Relaxed structures: PtAl2

The outermost plane of Al on both faces of a (311) film of PtAl2 was replaced by Ni, Cu or In. The film has 12 atoms in its cell. They relaxed, at the in-plane lattice that an earlier step gave it.

A (311) film of PtAl2, about 7 Å thick, relaxed in PBEsol (our DFT code):
12
Lattice="4.1694 0 0 -2.0847 6.9142 0 0 0 19.2224" pbc="T T F"
Al 0 6.237 6.625
Pt 0 3.841 7.061
Al 0 1.357 7.478
Al 2.085 3.226 8.222
Pt 2.085 0.672 8.702
Al 0 5.042 9.221
Al 2.085 6.901 10.001
Pt 2.085 4.357 10.52
Al 2.085 1.803 11
Al 0 3.672 11.744
Pt 0 1.187 12.162
Al 2.085 5.706 12.598

A (311) film of PtAl2, about 7 Å thick, relaxed in SOGGA (VASP):
12
Lattice="4.1694 0 0 -2.0847 6.9142 0 0 0 19.2224" pbc="T T F"
Al 0 6.24 6.644
Pt 0 3.842 7.056
Al 0 1.365 7.503
Al 2.085 3.227 8.222
Pt 2.085 0.675 8.711
Al 0 5.043 9.218
Al 2.085 6.9 10.005
Pt 2.085 4.354 10.511
Al 2.085 1.802 11.001
Al 0 3.664 11.72
Pt 0 1.186 12.167
Al 2.085 5.703 12.579

A (311) film of PtAl2, about 7 Å thick, relaxed in r2SCAN (our DFT code):
12
Lattice="4.1694 0 0 -2.0847 6.9142 0 0 0 19.2224" pbc="T T F"
Al 0 6.24 6.625
Pt 0 3.842 7.05
Al 0 1.356 7.496
Al 2.085 3.221 8.223
Pt 2.085 0.666 8.701
Al 0 5.039 9.213
Al 2.085 6.904 10.01
Pt 2.085 4.362 10.521
Al 2.085 1.807 11
Al 0 3.672 11.727
Pt 0 1.187 12.172
Al 2.085 5.703 12.597

A (311) film of PtAl2, about 7 Å thick, with Ni for the outermost Al, relaxed in PBEsol (our DFT code):
12
Lattice="4.1694 0 0 -2.0847 6.9142 0 0 0 18.9719" pbc="T T F"
Ni 0 6.036 6.754
Pt 0 3.456 6.911
Al 0 0.858 7.246
Al 2.085 3.046 8.14
Pt 2.085 0.587 8.704
Al 0 4.919 8.885
Al 0 0.109 10.087
Pt 2.085 4.442 10.268
Al 2.085 1.983 10.832
Al 0 4.171 11.726
Pt 0 1.573 12.061
Ni 2.085 5.907 12.218

A (311) film of PtAl2, about 7 Å thick, with Ni for the outermost Al, relaxed in SOGGA (VASP):
12
Lattice="4.1694 0 0 -2.0847 6.9142 0 0 0 18.9719" pbc="T T F"
Ni 0 6.04 6.759
Pt 0 3.465 6.916
Al 0 0.879 7.266
Al 2.085 3.049 8.147
Pt 2.085 0.586 8.701
Al 0 4.924 8.891
Al 0 0.104 10.08
Pt 2.085 4.442 10.271
Al 2.085 1.979 10.825
Al 0 4.15 11.706
Pt 0 1.564 12.056
Ni 2.085 5.903 12.213

A (311) film of PtAl2, about 7 Å thick, with Ni for the outermost Al, relaxed in r2SCAN (our DFT code):
12
Lattice="4.1694 0 0 -2.0847 6.9142 0 0 0 18.9719" pbc="T T F"
Ni 0 6.074 6.733
Pt 0 3.477 6.901
Al 0 0.893 7.26
Al 2.085 3.048 8.137
Pt 2.085 0.589 8.709
Al 0 4.926 8.877
Al 0 0.103 10.094
Pt 2.085 4.44 10.263
Al 2.085 1.981 10.835
Al 0 4.136 11.712
Pt 0 1.552 12.07
Ni 2.085 5.869 12.239

A (311) film of PtAl2, about 7 Å thick, with In for the outermost Al, relaxed in PBEsol (our DFT code):
12
Lattice="4.1694 0 0 -2.0847 6.9142 0 0 0 18.9719" pbc="T T F"
In 0 6.318 6.12
Pt 0 3.786 6.938
Al 0 1.353 7.402
Al 2.085 3.205 8.125
Pt 2.085 0.67 8.617
Al 0 5.065 9.053
Al 2.085 6.878 9.919
Pt 2.085 4.358 10.355
Al 2.085 1.824 10.847
Al 0 3.675 11.57
Pt 0 1.243 12.034
In 2.085 5.625 12.852

A (311) film of PtAl2, about 7 Å thick, with In for the outermost Al, relaxed in SOGGA (VASP):
12
Lattice="4.1694 0 0 -2.0847 6.9142 0 0 0 18.9719" pbc="T T F"
In 0 6.319 6.157
Pt 0 3.784 6.932
Al 0 1.36 7.425
Al 2.085 3.205 8.122
Pt 2.085 0.671 8.626
Al 0 5.063 9.048
Al 2.085 6.88 9.923
Pt 2.085 4.357 10.346
Al 2.085 1.824 10.85
Al 0 3.669 11.547
Pt 0 1.244 12.039
In 2.085 5.624 12.814

A (311) film of PtAl2, about 7 Å thick, with In for the outermost Al, relaxed in r2SCAN (our DFT code):
12
Lattice="4.1694 0 0 -2.0847 6.9142 0 0 0 18.9719" pbc="T T F"
In 0 6.326 6.084
Pt 0 3.791 6.938
Al 0 1.36 7.41
Al 2.085 3.206 8.137
Pt 2.085 0.666 8.604
Al 0 5.066 9.056
Al 2.085 6.877 9.916
Pt 2.085 4.362 10.368
Al 2.085 1.822 10.835
Al 0 3.669 11.562
Pt 0 1.238 12.034
In 2.085 5.616 12.888
